Relaxed structures: HgZnO2

Films of HgZnO2 with (11-20) faces were cut to different thicknesses. Each has the bulk's composition, and bare surfaces. Indices refer to the conventional cell of the ordered crystal (R-3m). The in-plane lattice was held at the bulk's, and all atoms relaxed.

HgZnO2 (R-3m), relaxed in r2SCAN+D4:
{"group": "R-3m", "cell": {"a": 3.191, "c": 18.107}, "sites": [["Hg", "3a", 0, 0, 0], ["O", "6c", 0, 0, 0.1095], ["Zn", "3b", 0, 0, 0.5]]}

The (11-20) surface of HgZnO2 (R-3m), 4.8 Å film, relaxed in r2SCAN:
12
Lattice="6.3185 0.0018 0 -1.6293 5.3105 0 0 0 16.1988" pbc="T T F"
Hg -0.815 2.655 6.398
O 3.704 1.814 6.476
O 0.985 3.498 6.476
Zn 3.159 0.001 6.696
Hg 0 0 8.099
O 1.822 0.749 8.099
Zn 2.345 2.656 8.099
O 2.867 4.564 8.099
Zn 3.159 0.001 9.503
O 3.704 1.814 9.723
O 0.985 3.498 9.723
Hg -0.815 2.655 9.801

The (11-20) surface of HgZnO2 (R-3m), 4.8 Å film, relaxed in PBEsol:
12
Lattice="6.2964 0 0 -1.6251 5.2968 0 0 0 16.1988" pbc="T T F"
Hg -0.813 2.648 6.419
O 3.683 1.816 6.47
O 0.988 3.481 6.47
Zn 3.148 0 6.696
Hg 0 0 8.099
O 1.818 0.746 8.099
Zn 2.336 2.648 8.099
O 2.853 4.551 8.099
Zn 3.148 0 9.503
O 3.683 1.816 9.729
O 0.988 3.481 9.729
Hg -0.813 2.648 9.78

The (11-20) surface of HgZnO2 (R-3m), 4.8 Å film, relaxed in r2SCAN+D4:
12
Lattice="6.3107 0.0091 0 -1.6212 5.2839 0 0 0 16.1988" pbc="T T F"
Hg -0.811 2.642 6.399
O 3.698 1.816 6.475
O 0.991 3.477 6.475
Zn 3.155 0.005 6.693
Hg 0 0 8.099
O 1.822 0.743 8.099
Zn 2.345 2.646 8.099
O 2.868 4.55 8.099
Zn 3.155 0.005 9.505
O 3.698 1.816 9.724
O 0.991 3.477 9.724
Hg -0.811 2.642 9.799

The (11-20) surface of HgZnO2 (R-3m), 4.8 Å film, relaxed in HSE06:
12
Lattice="6.2976 -0.0244 0 -1.646 5.3649 0 0 0 16.1988" pbc="T T F"
Hg -0.823 2.682 6.338
O 3.703 1.798 6.447
O 0.948 3.542 6.447
Zn 3.149 -0.012 6.688
Hg 0 0 8.099
O 1.806 0.753 8.099
Zn 2.326 2.67 8.099
O 2.845 4.587 8.099
Zn 3.149 -0.012 9.511
O 3.703 1.798 9.751
O 0.948 3.542 9.751
Hg -0.823 2.682 9.861

The (11-20) surface of HgZnO2 (R-3m), 6.4 Å film, relaxed in r2SCAN:
16
Lattice="6.3185 0.0018 0 -1.6293 5.3105 0 0 0 17.7982" pbc="T T F"
O 3.815 1.609 6.316
Hg -0.815 2.655 6.312
O 0.874 3.703 6.316
Zn 2.345 2.656 7.007
Zn 3.159 0.001 7.361
Hg 0 0 7.946
O 1.667 1.063 7.99
O 3.022 4.25 7.99
O 3.837 1.594 9.808
O 0.852 3.718 9.808
Hg -0.815 2.655 9.852
Zn 2.345 2.656 10.438
Zn 3.159 0.001 10.791
Hg 0 0 11.487
O 1.689 1.048 11.482
O 3 4.265 11.482

The (11-20) surface of HgZnO2 (R-3m), 6.4 Å film, relaxed in PBEsol:
16
Lattice="6.2964 0 0 -1.6251 5.2968 0 0 0 17.7982" pbc="T T F"
O 3.804 1.595 6.319
Hg -0.813 2.648 6.348
O 0.867 3.702 6.319
Zn 2.336 2.648 6.978
Zn 3.148 0 7.407
Hg 0 0 7.951
O 1.658 1.072 8.003
O 3.013 4.225 8.003
O 3.826 1.577 9.796
Hg -0.813 2.648 9.848
O 0.846 3.72 9.796
Zn 2.336 2.648 10.392
Zn 3.148 0 10.821
Hg 0 0 11.45
O 1.68 1.054 11.479
O 2.991 4.243 11.479

The (11-20) surface of HgZnO2 (R-3m), 6.4 Å film, relaxed in r2SCAN+D4:
16
Lattice="6.3107 0.0091 0 -1.6212 5.2839 0 0 0 17.7982" pbc="T T F"
O 3.824 1.58 6.364
Hg -0.811 2.642 6.359
O 0.865 3.713 6.364
Zn 2.345 2.646 6.971
Zn 3.155 0.005 7.491
Hg 0 0 7.977
O 1.649 1.095 8.028
O 3.04 4.198 8.028
O 3.851 1.556 9.771
Hg -0.811 2.642 9.821
O 0.839 3.737 9.771
Zn 2.345 2.646 10.308
Zn 3.155 0.005 10.827
Hg 0 0 11.439
O 1.676 1.071 11.434
O 3.014 4.222 11.434

The (11-20) surface of HgZnO2 (R-3m), 8.0 Å film, relaxed in r2SCAN:
20
Lattice="6.3185 0.0018 0 -1.6293 5.3105 0 0 0 19.3977" pbc="T T F"
Hg -0.815 2.655 6.385
O 3.691 1.837 6.469
O 0.998 3.475 6.469
Zn 3.159 0.001 6.745
Zn 2.345 2.656 8.004
Hg 0 0 8.057
O 1.847 0.691 8.113
O 2.842 4.621 8.113
Zn 3.159 0.001 9.699
O 3.626 2.006 9.699
Hg -0.815 2.655 9.699
O 1.063 3.306 9.699
Hg 0 0 11.341
O 1.847 0.691 11.284
O 2.842 4.621 11.284
Zn 2.345 2.656 11.394
Zn 3.159 0.001 12.653
O 3.691 1.837 12.928
O 0.998 3.475 12.928
Hg -0.815 2.655 13.012

The (11-20) surface of HgZnO2 (R-3m), 8.0 Å film, relaxed in PBEsol:
20
Lattice="6.2964 0 0 -1.6251 5.2968 0 0 0 19.3977" pbc="T T F"
Hg -0.813 2.648 6.415
O 3.67 1.838 6.466
O 1.001 3.459 6.466
Zn 3.148 0 6.745
Zn 2.336 2.648 8.005
Hg 0 0 8.071
O 1.844 0.688 8.117
O 2.827 4.609 8.117
Zn 3.148 0 9.699
O 3.607 2.004 9.699
Hg -0.813 2.648 9.699
O 1.064 3.293 9.699
Hg 0 0 11.327
O 1.844 0.688 11.28
O 2.827 4.609 11.28
Zn 2.336 2.648 11.393
Zn 3.148 0 12.653
O 3.67 1.838 12.932
O 1.001 3.459 12.932
Hg -0.813 2.648 12.983

The (11-20) surface of HgZnO2 (R-3m), 8.0 Å film, relaxed in r2SCAN+D4:
20
Lattice="6.3107 0.0091 0 -1.6212 5.2839 0 0 0 19.3977" pbc="T T F"
Hg -0.811 2.642 6.396
O 3.686 1.838 6.475
O 1.004 3.455 6.475
Zn 3.155 0.005 6.748
Zn 2.345 2.646 8.011
Hg 0 0 8.065
O 1.846 0.687 8.12
O 2.843 4.606 8.12
Zn 3.155 0.005 9.699
O 3.623 2.005 9.699
Hg -0.811 2.642 9.699
O 1.067 3.288 9.699
Hg 0 0 11.332
O 1.846 0.687 11.278
O 2.843 4.606 11.278
Zn 2.345 2.646 11.386
Zn 3.155 0.005 12.65
O 3.686 1.838 12.922
O 1.004 3.455 12.922
Hg -0.811 2.642 13.002

The (11-20) surface of HgZnO2 (R-3m), 8.0 Å film, relaxed in HSE06:
20
Lattice="6.2976 -0.0244 0 -1.646 5.3649 0 0 0 19.3977" pbc="T T F"
Hg -0.823 2.682 6.308
O 3.687 1.825 6.425
O 0.964 3.515 6.425
Zn 3.149 -0.012 6.724
Hg 0 0 8.029
Zn 2.326 2.67 7.978
O 1.829 0.694 8.091
O 2.822 4.646 8.091
Zn 3.149 -0.012 9.699
O 3.618 1.999 9.699
Hg -0.823 2.682 9.699
O 1.033 3.341 9.699
O 1.829 0.694 11.307
O 2.822 4.646 11.307
Hg 0 0 11.369
Zn 2.326 2.67 11.419
Zn 3.149 -0.012 12.673
O 3.687 1.825 12.973
O 0.964 3.515 12.973
Hg -0.823 2.682 13.09

The (11-20) surface of HgZnO2 (R-3m), 9.6 Å film, relaxed in r2SCAN:
24
Lattice="6.3185 0.0018 0 -1.6293 5.3105 0 0 0 20.9971" pbc="T T F"
Hg -0.815 2.655 6.377
O 3.69 1.837 6.458
O 0.999 3.475 6.458
Zn 3.159 0.001 6.782
Zn 2.345 2.656 7.935
Hg 0 0 8.06
O 1.845 0.694 8.128
O 2.844 4.618 8.128
O 3.625 2.018 9.664
Hg -0.815 2.655 9.67
O 1.064 3.294 9.664
Zn 3.159 0.001 9.808
Zn 2.345 2.656 11.189
Hg 0 0 11.327
O 1.879 0.639 11.333
O 2.81 4.674 11.333
O 3.659 1.963 12.869
Hg -0.815 2.655 12.937
O 1.03 3.349 12.869
Zn 3.159 0.001 13.062
Zn 2.345 2.656 14.215
O 1.814 0.82 14.54
O 2.875 4.492 14.54
Hg 0 0 14.62

The (11-20) surface of HgZnO2 (R-3m), 9.6 Å film, relaxed in PBEsol:
24
Lattice="6.2964 0 0 -1.6251 5.2968 0 0 0 20.9971" pbc="T T F"
Hg -0.813 2.648 6.41
O 3.67 1.837 6.456
O 1.002 3.46 6.456
Zn 3.148 0 6.784
Zn 2.336 2.648 7.941
Hg 0 0 8.082
O 1.843 0.69 8.137
O 2.828 4.607 8.137
O 3.606 2.016 9.663
Hg -0.813 2.648 9.673
O 1.065 3.281 9.663
Zn 3.148 0 9.805
Zn 2.336 2.648 11.192
Hg 0 0 11.324
O 1.878 0.633 11.334
O 2.794 4.664 11.334
O 3.64 1.959 12.86
Hg -0.813 2.648 12.915
O 1.031 3.338 12.86
Zn 3.148 0 13.056
Zn 2.336 2.648 14.213
O 1.814 0.811 14.541
O 2.857 4.486 14.541
Hg 0 0 14.587

The (11-20) surface of HgZnO2 (R-3m), 9.6 Å film, relaxed in r2SCAN+D4:
24
Lattice="6.3107 0.0091 0 -1.6212 5.2839 0 0 0 20.9971" pbc="T T F"
Hg -0.811 2.642 6.392
O 3.685 1.837 6.468
O 1.005 3.456 6.468
Zn 3.155 0.005 6.788
Zn 2.345 2.646 7.951
Hg 0 0 8.074
O 1.845 0.689 8.14
O 2.844 4.604 8.14
O 3.622 2.017 9.667
Hg -0.811 2.642 9.674
O 1.067 3.276 9.667
Zn 3.155 0.005 9.806
Zn 2.345 2.646 11.191
Hg 0 0 11.323
O 1.878 0.634 11.331
O 2.812 4.659 11.331
O 3.655 1.963 12.857
Hg -0.811 2.642 12.923
O 1.035 3.33 12.857
Zn 3.155 0.005 13.046
Zn 2.345 2.646 14.209
O 1.815 0.814 14.529
O 2.874 4.479 14.529
Hg 0 0 14.605

The (11-20) surface of HgZnO2 (R-3m), 9.6 Å film, relaxed in HSE06:
24
Lattice="6.2976 -0.0244 0 -1.646 5.3649 0 0 0 20.9971" pbc="T T F"
Hg -0.823 2.682 6.288
O 3.686 1.826 6.402
O 0.966 3.514 6.402
Zn 3.149 -0.012 6.758
Zn 2.326 2.67 7.877
Hg 0 0 8.015
O 1.824 0.705 8.088
O 2.828 4.636 8.088
O 3.618 2.009 9.656
Hg -0.823 2.682 9.66
O 1.034 3.331 9.656
Zn 3.149 -0.012 9.822
Zn 2.326 2.67 11.175
Hg 0 0 11.337
O 1.857 0.649 11.341
O 2.795 4.691 11.341
O 3.651 1.953 12.909
O 1.001 3.387 12.909
Hg -0.823 2.682 12.983
Zn 3.149 -0.012 13.12
Zn 2.326 2.67 14.239
O 1.789 0.832 14.595
O 2.863 4.509 14.595
Hg 0 0 14.709
